Relaxed structures: Sc4Ir2Si

Films of Sc4Ir2Si were cut with (0001), (11-20) or (10-11) faces. Each has the bulk's composition, and bare surfaces. Indices refer to the conventional cell of the ordered crystal (R-3m). The in-plane lattice was held at the bulk's, and all atoms relaxed.

Sc4Ir2Si (R-3m), relaxed in PBEsol:
{"group": "R-3m", "cell": {"a": 4.504, "c": 21.959}, "sites": [["Ir", "6c", 0, 0, 0.2537], ["Sc", "6c", 0, 0, 0.1294], ["Sc", "6c", 0, 0, 0.3822], ["Si", "3a", 0, 0, 0]]}

The (0001) surface of Sc4Ir2Si (R-3m), 14.6 Å film, relaxed in r2SCAN:
14
Lattice="4.5329 0 0 -2.2665 3.9256 0 0 0 26.001" pbc="T T F"
Sc 0 2.617 6.521
Ir 0 0 7.601
Sc 2.266 1.309 8.236
Si 0 2.617 9.286
Sc 0 0 10.375
Ir 2.266 1.309 11.085
Sc 0 2.617 12.163
Sc 2.266 1.309 13.838
Ir 0 2.617 14.916
Sc 0 0 15.626
Si 2.266 1.309 16.715
Sc 0 2.617 17.765
Ir 0 0 18.4
Sc 2.266 1.309 19.48

The (0001) surface of Sc4Ir2Si (R-3m), 14.6 Å film, relaxed in PBEsol:
14
Lattice="4.5038 0 0 -2.2519 3.9004 0 0 0 26.001" pbc="T T F"
Sc 0 2.6 6.576
Ir 0 0 7.654
Sc 2.252 1.3 8.279
Si 0 2.6 9.316
Sc 0 0 10.404
Ir 2.252 1.3 11.095
Sc 0 2.6 12.171
Sc 2.252 1.3 13.83
Ir 0 2.6 14.906
Sc 0 0 15.597
Si 2.252 1.3 16.685
Sc 0 2.6 17.722
Ir 0 0 18.347
Sc 2.252 1.3 19.425

The (11-20) surface of Sc4Ir2Si (R-3m), 11.3 Å film, relaxed in r2SCAN:
35
Lattice="7.8421 0.0084 0 -2.6282 7.3984 0 0 0 22.0077" pbc="T T F"
Sc 6.52 0.849 6.426
Sc -1.306 6.558 6.426
Sc 3.828 2.79 6.468
Si -1.314 3.699 6.456
Sc 1.386 4.616 6.468
Ir 1.256 1.896 6.686
Ir 3.958 5.511 6.686
Si 0 0 8.742
Sc 2.701 0.948 8.708
Ir 5.333 1.859 8.657
Ir -0.119 5.548 8.657
Sc 2.512 6.459 8.708
Sc 0.144 2.836 8.771
Sc 5.07 4.571 8.771
Sc 6.384 0.896 11.004
Ir 1.249 1.823 11.004
Sc 3.82 2.74 11.004
Si -1.314 3.699 11.004
Sc 1.394 4.667 11.004
Ir 3.965 5.584 11.004
Sc -1.17 6.511 11.004
Sc 0.144 2.836 13.237
Sc 5.07 4.571 13.237
Si 0 0 13.265
Sc 2.701 0.948 13.3
Sc 2.512 6.459 13.3
Ir 5.333 1.859 13.351
Ir -0.119 5.548 13.351
Ir 1.256 1.896 15.322
Ir 3.958 5.511 15.322
Sc 3.828 2.79 15.539
Sc 1.386 4.616 15.539
Sc 6.52 0.849 15.581
Si -1.314 3.699 15.551
Sc -1.306 6.558 15.581

The (11-20) surface of Sc4Ir2Si (R-3m), 11.3 Å film, relaxed in PBEsol:
35
Lattice="7.7676 -0.0001 0 -2.6112 7.3507 0 0 0 22.0077" pbc="T T F"
Sc 6.438 0.826 6.436
Sc -1.281 6.524 6.436
Sc 3.786 2.758 6.494
Si -1.306 3.675 6.519
Sc 1.37 4.593 6.494
Ir 1.221 1.876 6.722
Ir 3.935 5.475 6.722
Si 0 0 8.73
Sc 2.678 0.936 8.731
Ir 5.293 1.836 8.666
Ir -0.137 5.515 8.666
Sc 2.478 6.415 8.731
Sc 0.145 2.823 8.792
Sc 5.012 4.528 8.792
Sc 6.329 0.88 11.004
Ir 1.232 1.808 11.004
Sc 3.783 2.711 11.004
Si -1.306 3.675 11.004
Sc 1.374 4.64 11.004
Ir 3.924 5.543 11.004
Sc -1.173 6.47 11.004
Sc 0.145 2.823 13.216
Sc 5.012 4.528 13.216
Si 0 0 13.277
Sc 2.678 0.936 13.276
Ir 5.293 1.836 13.342
Ir -0.137 5.515 13.342
Sc 2.478 6.415 13.276
Ir 1.221 1.876 15.286
Ir 3.935 5.475 15.286
Sc 3.786 2.758 15.513
Si -1.306 3.675 15.489
Sc 1.37 4.593 15.513
Sc 6.438 0.826 15.572
Sc -1.281 6.524 15.572

The (10-11) surface of Sc4Ir2Si (R-3m), 15.4 Å film, relaxed in r2SCAN:
28
Lattice="7.8421 0.0072 0 -1.3141 4.3383 0 0 0 27.4563" pbc="T T F"
Sc 1.094 0.331 6.442
Ir 5.173 3.935 7.241
Sc 2.656 3.173 7.385
Si 0.024 2.376 7.865
Sc 5.153 1.561 8.368
Ir 2.44 0.739 8.695
Sc 6.377 4.3 9.425
Sc 1.439 2.804 10.278
Ir 6.587 1.995 10.87
Sc 3.989 1.208 11.261
Si 1.293 0.392 11.841
Sc 5.112 3.917 12.283
Ir 2.526 3.133 12.736
Sc -0.157 2.321 13.282
Sc 2.796 0.847 14.174
Ir 0.113 0.034 14.72
Sc 4.055 3.596 15.174
Si 1.346 2.776 15.615
Sc 6.492 1.967 16.196
Ir 3.894 1.18 16.586
Sc 1.2 0.363 17.178
Sc 2.79 3.213 18.031
Ir 0.199 2.428 18.761
Sc 5.328 1.614 19.089
Si 2.615 0.792 19.591
Sc 6.511 4.34 20.072
Ir 3.994 3.578 20.216
Sc 1.545 2.836 21.015

The (10-11) surface of Sc4Ir2Si (R-3m), 15.4 Å film, relaxed in PBEsol:
28
Lattice="7.7676 -0.0001 0 -1.3056 4.3104 0 0 0 27.4563" pbc="T T F"
Sc 1.072 0.325 6.486
Ir 5.121 3.904 7.286
Sc 2.607 3.143 7.414
Si -0.011 2.35 7.91
Sc 5.076 1.537 8.415
Ir 2.399 0.727 8.732
Sc 6.303 4.262 9.459
Sc 1.427 2.785 10.295
Ir 6.527 1.977 10.885
Sc 3.949 1.196 11.284
Si 1.282 0.388 11.848
Sc 5.059 3.885 12.295
Ir 2.49 3.107 12.744
Sc -0.159 2.305 13.283
Sc 2.77 0.839 14.173
Ir 0.121 0.037 14.712
Sc 4.015 3.569 15.161
Si 1.329 2.756 15.608
Sc 6.43 1.948 16.172
Ir 3.851 1.167 16.571
Sc 1.185 0.359 17.162
Sc 2.77 3.192 17.997
Ir 0.212 2.417 18.724
Sc 5.303 1.606 19.041
Si 2.622 0.794 19.547
Sc 0.004 0.001 20.042
Ir 3.952 3.55 20.17
Sc 1.539 2.819 20.971
